Relaxed structures: Cu2CdSiSSe3

A uniaxial stress strained Cu2CdSiSSe3 along [100]. Positive strain is tensile. Indices refer to the conventional cell of the ordered crystal (Cm). On the tetragonal axes of the simpler crystal in which S and Se aren't told apart, [100] is of the type <110>. The atoms and the rest of the lattice relaxed, so that the only stress is the imposed one.

Cu2CdSiSSe3 (Cm), relaxed in optB88-vdW+U (VASP):
{"group": "Cm", "cell": {"a": 8.059, "b": 8.105, "c": 6.74, "beta": 126.12}, "sites": [["Cd", "2a", 0.009, 0.5, 0.5186], ["Cu", "4b", 0.0023, 0.2353, 0.9999], ["S", "2a", 0.4087, 0.5, 0.7639], ["Se", "2a", 0.3581, 0, 0.7839], ["Se", "4b", 0.375, 0.2771, 0.2523], ["Si", "2a", 0.0009, 0, 0.5192]]}

Cu2CdSiSSe3 (Cm), relaxed in r2SCAN+rVV10 (our DFT code):
{"group": "Cm", "cell": {"a": 7.966, "b": 7.993, "c": 6.622, "beta": 126.38}, "sites": [["Cd", "2a", 0.0122, 0.5, 0.5209], ["Cu", "4b", 0.001, 0.2357, 0.9994], ["S", "2a", 0.4106, 0.5, 0.7678], ["Se", "2a", 0.3591, 0, 0.7836], ["Se", "4b", 0.3731, 0.2761, 0.2502], ["Si", "2a", 0.001, 0, 0.5186]]}

Cu2CdSiSSe3 (Cm), relaxed in PBE0 (our DFT code):
{"group": "Cm", "cell": {"a": 8.005, "b": 8.046, "c": 6.702, "beta": 126.07}, "sites": [["Cd", "2a", 0.011, 0.5, 0.5189], ["Cu", "4b", 0.0014, 0.2362, 0.0003], ["S", "2a", 0.4086, 0.5, 0.7618], ["Se", "2a", 0.3556, 0, 0.7783], ["Se", "4b", 0.376, 0.2774, 0.2558], ["Si", "2a", 0.0014, 0, 0.5187]]}

Cu2CdSiSSe3 (Cm), -1.6% uniaxial strain along [100], relaxed in HSE06 (our DFT code):
{"group": "Cm", "cell": {"a": 7.883, "b": 8.055, "c": 6.714, "beta": 125.36}, "sites": [["Cd", "2a", 0.0093, 0.5, 0.5159], ["Cu", "4b", 0.0003, 0.2361, 0.9981], ["S", "2a", 0.4081, 0.5, 0.7629], ["Se", "2a", 0.3574, 0, 0.7798], ["Se", "4b", 0.3772, 0.2779, 0.2581], ["Si", "2a", 0.0016, 0, 0.5189]]}

Cu2CdSiSSe3 (Cm), -1.6% uniaxial strain along [100], relaxed in PBEsol (our DFT code):
{"group": "Cm", "cell": {"a": 7.801, "b": 7.956, "c": 6.625, "beta": 125.46}, "sites": [["Cd", "2a", 0.0107, 0.5, 0.5176], ["Cu", "4b", 0, 0.2356, 0.9972], ["S", "2a", 0.4099, 0.5, 0.7717], ["Se", "2a", 0.3634, 0, 0.7873], ["Se", "4b", 0.3732, 0.2751, 0.2501], ["Si", "2a", 0.0011, 0, 0.5188]]}

Cu2CdSiSSe3 (Cm), -1.6% uniaxial strain along [100], relaxed in r2SCAN (our DFT code):
{"group": "Cm", "cell": {"a": 7.869, "b": 8.026, "c": 6.666, "beta": 125.58}, "sites": [["Cd", "2a", 0.0104, 0.5, 0.5169], ["Cu", "4b", 0.4998, 0.2645, 0.9974], ["S", "2a", 0.4105, 0.5, 0.7684], ["Se", "2a", 0.3602, 0, 0.7838], ["Se", "4b", 0.3746, 0.277, 0.2535], ["Si", "2a", 0.0016, 0, 0.5192]]}

Cu2CdSiSSe3 (Cm), -1.6% uniaxial strain along [100], relaxed in r2SCAN+rVV10 (our DFT code):
{"group": "Cm", "cell": {"a": 7.839, "b": 7.997, "c": 6.632, "beta": 125.64}, "sites": [["Cd", "2a", 0.0101, 0.5, 0.5171], ["Cu", "4b", 0.5, 0.2645, 0.9972], ["S", "2a", 0.4101, 0.5, 0.7689], ["Se", "2a", 0.361, 0, 0.7852], ["Se", "4b", 0.3744, 0.2766, 0.2527], ["Si", "2a", 0.0014, 0, 0.519]]}

Cu2CdSiSSe3 (Cm), -1.6% uniaxial strain along [100], relaxed in TM (VASP):
{"group": "Cm", "cell": {"a": 7.864, "b": 8.026, "c": 6.607, "beta": 125.96}, "sites": [["Cd", "2a", 0.0082, 0.5, 0.5175], ["Cu", "4b", 0.0005, 0.2359, 0.9964], ["S", "2a", 0.4103, 0.5, 0.7686], ["Se", "2a", 0.3609, 0, 0.7886], ["Se", "4b", 0.3748, 0.2774, 0.2516], ["Si", "2a", 0.0013, 0, 0.5191]]}

Cu2CdSiSSe3 (Cm), -1.6% uniaxial strain along [100], relaxed in PBE0 (our DFT code):
{"group": "Cm", "cell": {"a": 7.875, "b": 8.049, "c": 6.711, "beta": 125.35}, "sites": [["Cd", "2a", 0.0093, 0.5, 0.5159], ["Cu", "4b", 0.0003, 0.236, 0.9981], ["S", "2a", 0.408, 0.5, 0.7628], ["Se", "2a", 0.3575, 0, 0.7798], ["Se", "4b", 0.3772, 0.2779, 0.2582], ["Si", "2a", 0.0016, 0, 0.5189]]}

Cu2CdSiSSe3 (Cm), -0.8% uniaxial strain along [100], relaxed in HSE06 (our DFT code):
{"group": "Cm", "cell": {"a": 7.947, "b": 8.052, "c": 6.712, "beta": 125.71}, "sites": [["Cd", "2a", 0.0099, 0.5, 0.5175], ["Cu", "4b", 0.001, 0.2361, 0.9993], ["S", "2a", 0.4082, 0.5, 0.7622], ["Se", "2a", 0.3564, 0, 0.7792], ["Se", "4b", 0.3767, 0.2777, 0.2569], ["Si", "2a", 0.0014, 0, 0.5188]]}

Cu2CdSiSSe3 (Cm), -0.8% uniaxial strain along [100], relaxed in PBEsol (our DFT code):
{"group": "Cm", "cell": {"a": 7.865, "b": 7.954, "c": 6.62, "beta": 125.83}, "sites": [["Cd", "2a", 0.0115, 0.5, 0.5193], ["Cu", "4b", 0.0006, 0.2356, 0.9983], ["S", "2a", 0.41, 0.5, 0.771], ["Se", "2a", 0.3625, 0, 0.7867], ["Se", "4b", 0.3726, 0.2748, 0.2488], ["Si", "2a", 0.0009, 0, 0.5187]]}

Cu2CdSiSSe3 (Cm), -0.8% uniaxial strain along [100], relaxed in r2SCAN (our DFT code):
{"group": "Cm", "cell": {"a": 7.933, "b": 8.023, "c": 6.661, "beta": 125.94}, "sites": [["Cd", "2a", 0.011, 0.5, 0.5189], ["Cu", "4b", 0.0007, 0.2355, 0.9985], ["S", "2a", 0.4103, 0.5, 0.7675], ["Se", "2a", 0.3591, 0, 0.7834], ["Se", "4b", 0.3742, 0.2767, 0.2522], ["Si", "2a", 0.0012, 0, 0.5189]]}

Cu2CdSiSSe3 (Cm), -0.8% uniaxial strain along [100], relaxed in r2SCAN+rVV10 (our DFT code):
{"group": "Cm", "cell": {"a": 7.903, "b": 7.994, "c": 6.628, "beta": 126.01}, "sites": [["Cd", "2a", 0.0112, 0.5, 0.5191], ["Cu", "4b", 0.0006, 0.2356, 0.9983], ["S", "2a", 0.4103, 0.5, 0.7683], ["Se", "2a", 0.36, 0, 0.7844], ["Se", "4b", 0.3738, 0.2763, 0.2514], ["Si", "2a", 0.0011, 0, 0.5187]]}

Cu2CdSiSSe3 (Cm), -0.8% uniaxial strain along [100], relaxed in TM (VASP):
{"group": "Cm", "cell": {"a": 7.928, "b": 8.023, "c": 6.599, "beta": 126.35}, "sites": [["Cd", "2a", 0.0109, 0.5, 0.5192], ["Cu", "4b", 0.0003, 0.2366, 0.9986], ["S", "2a", 0.4118, 0.5, 0.7688], ["Se", "2a", 0.3603, 0, 0.7864], ["Se", "4b", 0.3732, 0.2771, 0.2499], ["Si", "2a", 0.0014, 0, 0.5186]]}

Cu2CdSiSSe3 (Cm), -0.8% uniaxial strain along [100], relaxed in PBE0 (our DFT code):
{"group": "Cm", "cell": {"a": 7.939, "b": 8.047, "c": 6.707, "beta": 125.7}, "sites": [["Cd", "2a", 0.0101, 0.5, 0.5175], ["Cu", "4b", 0.0009, 0.2361, 0.9992], ["S", "2a", 0.4083, 0.5, 0.7622], ["Se", "2a", 0.3565, 0, 0.7791], ["Se", "4b", 0.3766, 0.2776, 0.257], ["Si", "2a", 0.0015, 0, 0.5187]]}

Cu2CdSiSSe3 (Cm), +0.8% uniaxial strain along [100], relaxed in HSE06 (our DFT code):
{"group": "Cm", "cell": {"a": 8.075, "b": 8.05, "c": 6.703, "beta": 126.44}, "sites": [["Cd", "2a", 0.0116, 0.5, 0.52], ["Cu", "4b", 0.002, 0.2364, 0.0014], ["S", "2a", 0.4089, 0.5, 0.7613], ["Se", "2a", 0.3548, 0, 0.7777], ["Se", "4b", 0.3754, 0.2773, 0.2547], ["Si", "2a", 0.0013, 0, 0.5188]]}

Cu2CdSiSSe3 (Cm), +0.8% uniaxial strain along [100], relaxed in PBEsol (our DFT code):
{"group": "Cm", "cell": {"a": 7.991, "b": 7.953, "c": 6.61, "beta": 126.56}, "sites": [["Cd", "2a", 0.0129, 0.5, 0.5223], ["Cu", "4b", 0.0018, 0.2357, 0.0004], ["S", "2a", 0.4101, 0.5, 0.7698], ["Se", "2a", 0.3609, 0, 0.7855], ["Se", "4b", 0.3715, 0.2745, 0.2465], ["Si", "2a", 0.0007, 0, 0.5187]]}

Cu2CdSiSSe3 (Cm), +0.8% uniaxial strain along [100], relaxed in r2SCAN (our DFT code):
{"group": "Cm", "cell": {"a": 8.061, "b": 8.022, "c": 6.653, "beta": 126.67}, "sites": [["Cd", "2a", 0.0132, 0.5, 0.522], ["Cu", "4b", 0.0013, 0.2358, 0.0005], ["S", "2a", 0.4112, 0.5, 0.7668], ["Se", "2a", 0.3576, 0, 0.7817], ["Se", "4b", 0.3728, 0.2763, 0.2499], ["Si", "2a", 0.0011, 0, 0.5188]]}

Cu2CdSiSSe3 (Cm), +0.8% uniaxial strain along [100], relaxed in r2SCAN+rVV10 (our DFT code):
{"group": "Cm", "cell": {"a": 8.03, "b": 7.993, "c": 6.617, "beta": 126.75}, "sites": [["Cd", "2a", 0.0132, 0.5, 0.5226], ["Cu", "4b", 0.0015, 0.2358, 0.0005], ["S", "2a", 0.4109, 0.5, 0.7672], ["Se", "2a", 0.3583, 0, 0.7828], ["Se", "4b", 0.3725, 0.2758, 0.249], ["Si", "2a", 0.0009, 0, 0.5185]]}

Cu2CdSiSSe3 (Cm), +0.8% uniaxial strain along [100], relaxed in TM (VASP):
{"group": "Cm", "cell": {"a": 8.056, "b": 8.024, "c": 6.585, "beta": 127.18}, "sites": [["Cd", "2a", 0.0053, 0.5, 0.523], ["Cu", "4b", 0.0063, 0.2337, 0.0007], ["S", "2a", 0.406, 0.5, 0.7624], ["Se", "2a", 0.3576, 0, 0.7906], ["Se", "4b", 0.3752, 0.2767, 0.2472], ["Si", "2a", 0.4995, 0.5, 0.5183]]}

Cu2CdSiSSe3 (Cm), +0.8% uniaxial strain along [100], relaxed in PBE0 (our DFT code):
{"group": "Cm", "cell": {"a": 8.067, "b": 8.045, "c": 6.699, "beta": 126.42}, "sites": [["Cd", "2a", 0.0116, 0.5, 0.52], ["Cu", "4b", 0.0019, 0.2363, 0.0013], ["S", "2a", 0.4088, 0.5, 0.7613], ["Se", "2a", 0.3548, 0, 0.7777], ["Se", "4b", 0.3755, 0.2772, 0.2548], ["Si", "2a", 0.0013, 0, 0.5188]]}

Cu2CdSiSSe3 (Cm), +1.6% uniaxial strain along [100], relaxed in HSE06 (our DFT code):
{"group": "Cm", "cell": {"a": 8.139, "b": 8.05, "c": 6.7, "beta": 126.8}, "sites": [["Cd", "2a", 0.0122, 0.5, 0.5211], ["Cu", "4b", 0.0025, 0.2365, 0.0024], ["S", "2a", 0.4092, 0.5, 0.7609], ["Se", "2a", 0.354, 0, 0.7771], ["Se", "4b", 0.3749, 0.2772, 0.2536], ["Si", "2a", 0.0013, 0, 0.519]]}

Cu2CdSiSSe3 (Cm), +1.6% uniaxial strain along [100], relaxed in PBEsol (our DFT code):
{"group": "Cm", "cell": {"a": 8.055, "b": 7.953, "c": 6.605, "beta": 126.93}, "sites": [["Cd", "2a", 0.0138, 0.5, 0.5235], ["Cu", "4b", 0.0022, 0.2359, 0.0014], ["S", "2a", 0.4104, 0.5, 0.7694], ["Se", "2a", 0.3603, 0, 0.7848], ["Se", "4b", 0.3709, 0.2743, 0.2453], ["Si", "2a", 0.0008, 0, 0.5189]]}

Cu2CdSiSSe3 (Cm), +1.6% uniaxial strain along [100], relaxed in r2SCAN (our DFT code):
{"group": "Cm", "cell": {"a": 8.125, "b": 8.021, "c": 6.649, "beta": 127.04}, "sites": [["Cd", "2a", 0.014, 0.5, 0.5235], ["Cu", "4b", 0.0018, 0.2359, 0.0014], ["S", "2a", 0.4114, 0.5, 0.7663], ["Se", "2a", 0.3568, 0, 0.781], ["Se", "4b", 0.3723, 0.2761, 0.2488], ["Si", "2a", 0.0011, 0, 0.5189]]}

Cu2CdSiSSe3 (Cm), +1.6% uniaxial strain along [100], relaxed in optB88-vdW+U (VASP):
{"group": "Cm", "cell": {"a": 8.188, "b": 8.107, "c": 6.729, "beta": 126.86}, "sites": [["Cd", "2a", 0.0102, 0.5, 0.5209], ["Cu", "4b", 0.0035, 0.2355, 0.0021], ["S", "2a", 0.4091, 0.5, 0.7629], ["Se", "2a", 0.3565, 0, 0.7828], ["Se", "4b", 0.3739, 0.2768, 0.2499], ["Si", "2a", 0.0008, 0, 0.5194]]}

Cu2CdSiSSe3 (Cm), +1.6% uniaxial strain along [100], relaxed in r2SCAN+rVV10 (our DFT code):
{"group": "Cm", "cell": {"a": 8.094, "b": 7.993, "c": 6.612, "beta": 127.13}, "sites": [["Cd", "2a", 0.0142, 0.5, 0.5242], ["Cu", "4b", 0.002, 0.236, 0.0014], ["S", "2a", 0.4111, 0.5, 0.7668], ["Se", "2a", 0.3575, 0, 0.782], ["Se", "4b", 0.3719, 0.2756, 0.2478], ["Si", "2a", 0.0008, 0, 0.5186]]}

Cu2CdSiSSe3 (Cm), +1.6% uniaxial strain along [100], relaxed in PBE0 (our DFT code):
{"group": "Cm", "cell": {"a": 8.131, "b": 8.044, "c": 6.696, "beta": 126.78}, "sites": [["Cd", "2a", 0.0122, 0.5, 0.5211], ["Cu", "4b", 0.0025, 0.2364, 0.0024], ["S", "2a", 0.409, 0.5, 0.7608], ["Se", "2a", 0.354, 0, 0.7771], ["Se", "4b", 0.375, 0.2771, 0.2537], ["Si", "2a", 0.0013, 0, 0.5189]]}

Cu2CdSiSSe3 (Cm), +1.6% uniaxial strain along [100], relaxed in LDA (CP2K):
{"group": "Cm", "cell": {"a": 8.0, "b": 7.89, "c": 6.575, "beta": 126.82}, "sites": [["Cd", "2a", 0.0117, 0.5, 0.5222], ["Cu", "4b", 0.0029, 0.236, 0.0019], ["S", "2a", 0.4108, 0.5, 0.7697], ["Se", "2a", 0.3605, 0, 0.785], ["Se", "4b", 0.371, 0.2744, 0.245], ["Si", "2a", 0.0007, 0, 0.5194]]}

Cu2CdSiSSe3 (Cm), +1.6% uniaxial strain along [100], other dimensions held, relaxed in HSE06 (our DFT code):
{"group": "Cm", "cell": {"a": 8.139, "b": 8.052, "c": 6.745, "beta": 126.5}, "sites": [["Cd", "2a", 0.0121, 0.5, 0.5207], ["Cu", "4b", 0.0023, 0.2363, 0.0024], ["S", "2a", 0.4091, 0.5, 0.7602], ["Se", "2a", 0.3535, 0, 0.7759], ["Se", "4b", 0.3754, 0.2773, 0.2547], ["Si", "2a", 0.0014, 0, 0.5191]]}

Cu2CdSiSSe3 (Cm), +1.6% uniaxial strain along [100], other dimensions held, relaxed in PBEsol (our DFT code):
{"group": "Cm", "cell": {"a": 8.055, "b": 7.953, "c": 6.652, "beta": 126.63}, "sites": [["Cd", "2a", 0.0137, 0.5, 0.523], ["Cu", "4b", 0.0021, 0.2358, 0.0014], ["S", "2a", 0.4105, 0.5, 0.7691], ["Se", "2a", 0.36, 0, 0.7839], ["Se", "4b", 0.3712, 0.2745, 0.2461], ["Si", "2a", 0.0009, 0, 0.519]]}

Cu2CdSiSSe3 (Cm), +1.6% uniaxial strain along [100], other dimensions held, relaxed in r2SCAN (our DFT code):
{"group": "Cm", "cell": {"a": 8.125, "b": 8.023, "c": 6.695, "beta": 126.74}, "sites": [["Cd", "2a", 0.0138, 0.5, 0.523], ["Cu", "4b", 0.0017, 0.2358, 0.0014], ["S", "2a", 0.4113, 0.5, 0.7657], ["Se", "2a", 0.3564, 0, 0.7802], ["Se", "4b", 0.3727, 0.2763, 0.2497], ["Si", "2a", 0.0012, 0, 0.519]]}

Cu2CdSiSSe3 (Cm), +1.6% uniaxial strain along [100], other dimensions held, relaxed in r2SCAN+rVV10 (our DFT code):
{"group": "Cm", "cell": {"a": 8.094, "b": 7.993, "c": 6.66, "beta": 126.82}, "sites": [["Cd", "2a", 0.014, 0.5, 0.5237], ["Cu", "4b", 0.0019, 0.2358, 0.0015], ["S", "2a", 0.4111, 0.5, 0.7662], ["Se", "2a", 0.3571, 0, 0.7812], ["Se", "4b", 0.3723, 0.2757, 0.2487], ["Si", "2a", 0.0009, 0, 0.5186]]}

Cu2CdSiSSe3 (Cm), +1.6% uniaxial strain along [100], other dimensions held, relaxed in TM (VASP):
{"group": "Cm", "cell": {"a": 8.12, "b": 8.026, "c": 6.628, "beta": 127.21}, "sites": [["Cd", "2a", 0.0147, 0.5, 0.526], ["Cu", "4b", 0.0007, 0.2366, 0], ["S", "2a", 0.4129, 0.5, 0.7669], ["Se", "2a", 0.3576, 0, 0.784], ["Se", "4b", 0.3718, 0.2763, 0.2474], ["Si", "2a", 0.0012, 0, 0.5183]]}

Cu2CdSiSSe3 (Cm), +1.6% uniaxial strain along [100], other dimensions held, relaxed in PBE0 (our DFT code):
{"group": "Cm", "cell": {"a": 8.131, "b": 8.045, "c": 6.74, "beta": 126.49}, "sites": [["Cd", "2a", 0.012, 0.5, 0.5207], ["Cu", "4b", 0.0024, 0.2363, 0.0024], ["S", "2a", 0.4089, 0.5, 0.7601], ["Se", "2a", 0.3536, 0, 0.776], ["Se", "4b", 0.3754, 0.2772, 0.2547], ["Si", "2a", 0.0014, 0, 0.519]]}
